Relaxed structures: Sc3RhAu2

Films of Sc3RhAu2 were cut with (110) or (101) faces. Each has the bulk's composition, and bare surfaces. Indices refer to the conventional cell of the ordered crystal (P4/mmm). On the cubic axes of the simpler crystal in which Rh and Au aren't told apart, (110) is of the type {110} and (101) is of the type {310}. The in-plane lattice was held at the bulk's, and all atoms relaxed.

Sc3RhAu2 (P4/mmm), relaxed in PBEsol:
{"group": "P4/mmm", "cell": {"a": 3.277, "c": 10.055}, "sites": [["Au", "2h", 0.5, 0.5, 0.1743], ["Rh", "1d", 0.5, 0.5, 0.5], ["Sc", "1a", 0, 0, 0], ["Sc", "2g", 0, 0, 0.3447]]}

Sc3RhAu2 (P4/mmm), relaxed in r2SCAN+SOC:
{"group": "P4/mmm", "cell": {"a": 3.3, "c": 10.112}, "sites": [["Au", "2h", 0.5, 0.5, 0.1747], ["Rh", "1d", 0.5, 0.5, 0.5], ["Sc", "1a", 0, 0, 0], ["Sc", "2g", 0, 0, 0.3437]]}

The (110) surface of Sc3RhAu2 (P4/mmm), 9.3 Å film, relaxed in r2SCAN:
24
Lattice="10.1344 0 0 0 4.6724 0 0 0 19.955" pbc="T T F"
Sc 0 2.336 6.383
Sc 3.508 2.336 6.477
Sc 6.626 2.336 6.477
Au 1.743 0 6.61
Au 8.392 0 6.61
Rh 5.067 0 6.792
Au 1.728 2.336 8.7
Au 8.406 2.336 8.7
Sc 0 0 8.793
Sc 3.491 0 8.838
Sc 6.643 0 8.838
Rh 5.067 2.336 8.807
Rh 5.067 0 11.148
Sc 3.491 2.336 11.117
Sc 6.643 2.336 11.117
Sc 0 2.336 11.162
Au 1.728 0 11.255
Au 8.406 0 11.255
Rh 5.067 2.336 13.163
Au 1.743 2.336 13.345
Au 8.392 2.336 13.345
Sc 3.508 0 13.478
Sc 6.626 0 13.478
Sc 0 0 13.572

The (110) surface of Sc3RhAu2 (P4/mmm), 9.3 Å film, relaxed in PBEsol:
24
Lattice="10.0519 0 0 0 4.6348 0 0 0 19.955" pbc="T T F"
Sc 0 2.317 6.395
Sc 3.482 2.317 6.495
Sc 6.57 2.317 6.495
Au 1.728 0 6.646
Au 8.324 0 6.646
Rh 5.026 0 6.813
Au 1.709 2.317 8.698
Au 8.342 2.317 8.698
Sc 0 0 8.808
Rh 5.026 2.317 8.807
Sc 3.462 0 8.853
Sc 6.59 0 8.853
Rh 5.026 0 11.148
Sc 0 2.317 11.147
Sc 3.462 2.317 11.102
Sc 6.59 2.317 11.102
Au 1.709 0 11.257
Au 8.342 0 11.257
Rh 5.026 2.317 13.142
Au 1.728 2.317 13.309
Au 8.324 2.317 13.309
Sc 3.482 0 13.46
Sc 6.57 0 13.46
Sc 0 0 13.56

The (110) surface of Sc3RhAu2 (P4/mmm), 9.3 Å film, relaxed in r2SCAN+SOC:
24
Lattice="10.1116 0 0 0 4.6667 0 0 0 19.955" pbc="T T F"
Sc 0 2.333 6.383
Sc 3.497 2.333 6.476
Sc 6.615 2.333 6.476
Au 1.738 0 6.622
Au 8.373 0 6.622
Rh 5.056 0 6.794
Au 1.719 2.333 8.68
Au 8.393 2.333 8.68
Sc 0 0 8.802
Sc 3.475 0 8.843
Sc 6.637 0 8.843
Rh 5.056 2.333 8.808
Rh 5.056 0 11.147
Sc 3.475 2.333 11.112
Sc 6.637 2.333 11.112
Sc 0 2.333 11.153
Au 1.719 0 11.275
Au 8.393 0 11.275
Rh 5.056 2.333 13.161
Au 1.738 2.333 13.333
Au 8.373 2.333 13.333
Sc 3.497 0 13.479
Sc 6.615 0 13.479
Sc 0 0 13.572

The (101) surface of Sc3RhAu2 (P4/mmm), 9.4 Å film, relaxed in r2SCAN:
18
Lattice="10.6593 0 0 0 3.3039 0 0 0 21.3912" pbc="T T F"
Au 1.077 1.652 6.526
Sc 5.926 0 6.712
Sc 9.606 0 7.435
Rh 4.385 1.652 7.89
Au 7.519 1.652 8.421
Sc 2.335 0 8.454
Au 10.627 1.652 9.569
Sc 5.272 0 9.851
Sc 8.605 0 10.696
Rh 3.276 1.652 10.696
Sc 1.28 0 11.541
Au 6.584 1.652 11.822
Sc 4.217 0 12.937
Au 9.691 1.652 12.971
Rh 2.166 1.652 13.501
Sc 7.605 0 13.956
Sc 0.625 0 14.679
Au 5.475 1.652 14.865

The (101) surface of Sc3RhAu2 (P4/mmm), 9.4 Å film, relaxed in PBEsol:
18
Lattice="10.5727 0 0 0 3.2773 0 0 0 21.3912" pbc="T T F"
Au 1.14 1.639 6.587
Sc 5.901 0 6.732
Sc 9.56 0 7.426
Rh 4.366 1.639 7.912
Au 7.473 1.639 8.443
Sc 2.324 0 8.51
Au 10.535 1.639 9.551
Sc 5.259 0 9.848
Sc 8.535 0 10.696
Rh 3.249 1.639 10.696
Sc 1.239 0 11.543
Au 6.536 1.639 11.84
Sc 4.174 0 12.881
Au 9.597 1.639 12.948
Rh 2.132 1.639 13.479
Sc 7.51 0 13.965
Sc 0.597 0 14.659
Au 5.358 1.639 14.804

The (101) surface of Sc3RhAu2 (P4/mmm), 9.4 Å film, relaxed in r2SCAN+SOC:
18
Lattice="10.6364 0 0 0 3.2998 0 0 0 21.3912" pbc="T T F"
Au 1.084 1.65 6.562
Sc 5.925 0 6.698
Sc 9.605 0 7.453
Rh 4.375 1.65 7.876
Au 7.494 1.65 8.404
Sc 2.319 0 8.473
Au 10.618 1.65 9.593
Sc 5.279 0 9.827
Sc 8.587 0 10.696
Rh 3.269 1.65 10.696
Sc 1.258 0 11.564
Au 6.556 1.65 11.799
Sc 4.218 0 12.918
Au 9.68 1.65 12.987
Rh 2.163 1.65 13.515
Sc 7.569 0 13.938
Sc 0.613 0 14.693
Au 5.453 1.65 14.83
